Relaxed structures: GeSSe

In a sheet of GeSSe, one Se atom in 12 was replaced by As or I. All runs used one cell of 36 atoms, in which the atoms and the in-plane lattice relaxed.

A sheet of GeSSe, relaxed in revPBE+D3 (SIESTA):
36
Lattice="10.7558 6.2098 0 -10.7558 6.2098 0 0 0 15.8293" pbc="T T F"
Se -1.793 1.035 6.444
Se 1.793 1.035 6.444
Se -7.171 4.14 6.444
Se -3.585 4.14 6.444
Se 0 4.14 6.444
Se 3.585 4.14 6.444
Se 7.171 4.14 6.444
Se -5.378 7.245 6.444
Se -1.793 7.245 6.444
Se 1.793 7.245 6.444
Se 5.378 7.245 6.444
Se 0 10.35 6.444
Ge -3.585 2.07 8.004
Ge 0 2.07 8.004
Ge 3.585 2.07 8.004
Ge -8.963 5.175 8.004
Ge -5.378 5.175 8.004
Ge -1.793 5.175 8.004
Ge 1.793 5.175 8.004
Ge 5.378 5.175 8.004
Ge 8.963 5.175 8.004
Ge -3.585 8.28 8.004
Ge 0 8.28 8.004
Ge 3.585 8.28 8.004
S 0 0 9.41
S -5.378 3.105 9.41
S -1.793 3.105 9.41
S 1.793 3.105 9.41
S 5.378 3.105 9.41
S -7.17 6.21 9.41
S -3.585 6.21 9.41
S 0 6.21 9.41
S 3.585 6.21 9.41
S 7.17 6.21 9.41
S -1.793 9.315 9.41
S 1.793 9.315 9.41

As substituting for Se in a sheet of GeSSe, 1 in 12, spin-polarized, relaxed in PBE (GPAW):
36
Lattice="10.5203 6.0739 0 -10.5203 6.0739 0 0 0 15.8293" pbc="T T F"
Se -1.678 0.977 6.444
Se 0.068 4.002 6.444
Se 3.439 4.002 6.444
Se -7.021 4.132 6.444
Se -3.527 4.061 6.402
Se 7.034 4.061 6.402
Se -5.335 7.051 6.444
Se -1.753 7.086 6.37
Se 1.753 7.063 6.402
Se 5.26 7.086 6.37
Se 0.007 10.206 6.444
As 1.753 1.012 6.549
Ge -3.503 2.023 7.933
Ge -1.75 5.059 7.933
Ge 5.257 5.059 7.933
Ge -3.511 8.097 7.933
Ge 0.001 8.103 7.933
Ge 3.506 8.103 7.933
Ge -5.266 5.065 8.01
Ge 1.753 5.054 8.01
Ge 8.773 5.065 8.01
Ge 0.041 2.001 8.229
Ge 3.466 2.001 8.229
Ge -8.767 5.109 8.229
S -5.243 3.032 9.332
S -3.494 6.061 9.332
S 0.005 6.091 9.332
S 3.502 6.091 9.332
S 7.001 6.061 9.332
S -1.771 9.106 9.332
S -1.764 3.043 9.385
S 5.271 3.043 9.385
S 1.753 9.098 9.385
S 1.753 3.142 9.562
S -6.922 6.021 9.562
S 10.429 6.021 9.562

As substituting for Se in a sheet of GeSSe, 1 in 12, spin-polarized, relaxed in revPBE+D3 (SIESTA):
36
Lattice="10.6692 6.1598 0 -10.6692 6.1598 0 0 0 15.8293" pbc="T T F"
Se -1.721 0.993 6.41
Se -3.572 4.116 6.381
Se 0.058 4.074 6.41
Se 3.499 4.074 6.41
Se 7.129 4.116 6.381
Se -7.112 4.173 6.41
Se -5.391 7.153 6.41
Se -1.778 7.186 6.354
Se 1.778 7.168 6.381
Se 5.335 7.186 6.354
Se -0.001 10.332 6.41
As 1.778 1.027 6.518
Ge -3.554 2.052 7.948
Ge -1.775 5.132 7.948
Ge 5.332 5.132 7.948
Ge -3.559 8.211 7.948
Ge 0 8.216 7.948
Ge 3.557 8.216 7.948
Ge -5.341 5.137 8.009
Ge 1.778 5.126 8.009
Ge 8.897 5.137 8.009
Ge 0.047 2.026 8.205
Ge 3.509 2.026 8.205
Ge -8.891 5.188 8.205
S -5.319 3.077 9.368
S -1.779 3.08 9.41
S 5.335 3.08 9.41
S -3.546 6.148 9.368
S 7.103 6.148 9.368
S 0.005 6.175 9.368
S 3.551 6.175 9.368
S -1.794 9.237 9.368
S 1.778 9.239 9.41
S 1.778 3.172 9.569
S -7.033 6.114 9.569
S 10.589 6.114 9.569

I substituting for Se in a sheet of GeSSe, 1 in 12, relaxed in PBE (GPAW):
36
Lattice="10.6384 6.1421 0 -10.6384 6.1421 0 0 0 15.8293" pbc="T T F"
I 1.773 1.024 5.834
Se -1.791 1.052 6.494
Se -3.541 4.092 6.492
Se -0.034 4.096 6.494
Se 3.58 4.096 6.494
Se 7.087 4.092 6.492
Se -5.302 7.195 6.494
Se -1.773 7.166 6.479
Se 1.773 7.172 6.492
Se 5.319 7.166 6.479
Se 0.016 10.207 6.494
Se 3.53 10.207 6.494
Ge -5.307 5.111 7.998
Ge -1.787 5.141 8.032
Ge 1.773 5.133 7.998
Ge 5.333 5.141 8.032
Ge 8.853 5.111 7.998
Ge -3.519 8.19 8.032
Ge -0.013 8.166 8.032
Ge 3.559 8.166 8.032
Ge 7.065 8.19 8.032
Ge -0.132 2.124 8.064
Ge 3.678 2.124 8.064
Ge 1.773 11.108 8.064
S 0.067 0.038 9.307
S 1.773 2.994 9.307
S -7.159 6.181 9.307
S -1.796 3.084 9.441
S 5.342 3.084 9.441
S -3.548 6.149 9.409
S -0.005 6.138 9.409
S 3.551 6.138 9.409
S 7.094 6.149 9.409
S -1.767 9.211 9.409
S 1.773 9.187 9.441
S 5.313 9.211 9.409

I substituting for Se in a sheet of GeSSe, 1 in 12, relaxed in revPBE+D3 (SIESTA):
36
Lattice="10.7844 6.2264 0 -10.7844 6.2264 0 0 0 15.8293" pbc="T T F"
I 1.797 1.038 5.839
Se -1.797 7.264 6.448
Se 5.392 7.264 6.448
Se -1.819 1.064 6.462
Se -3.59 4.148 6.461
Se 7.185 4.148 6.461
Se -0.034 4.156 6.462
Se 3.629 4.156 6.462
Se -5.371 7.291 6.462
Se 1.797 7.27 6.461
Se 0.012 10.345 6.462
Se 3.583 10.345 6.462
Ge -5.38 5.182 8
Ge -1.813 5.214 8.035
Ge 1.797 5.203 8
Ge 5.408 5.214 8.035
Ge 8.975 5.182 8
Ge -3.565 8.303 8.035
Ge -0.014 8.275 8.035
Ge 3.609 8.275 8.035
Ge 7.16 8.303 8.035
Ge -0.139 2.156 8.063
Ge 3.734 2.156 8.063
Ge 1.797 11.255 8.063
S 0.062 0.036 9.332
S 1.797 3.042 9.332
S -7.252 6.262 9.332
S -3.597 6.234 9.438
S -0.006 6.221 9.438
S 3.6 6.221 9.438
S 7.192 6.234 9.438
S -1.79 9.338 9.438
S 5.385 9.338 9.438
S -1.821 3.127 9.468
S 5.416 3.127 9.468
S 1.797 9.312 9.468
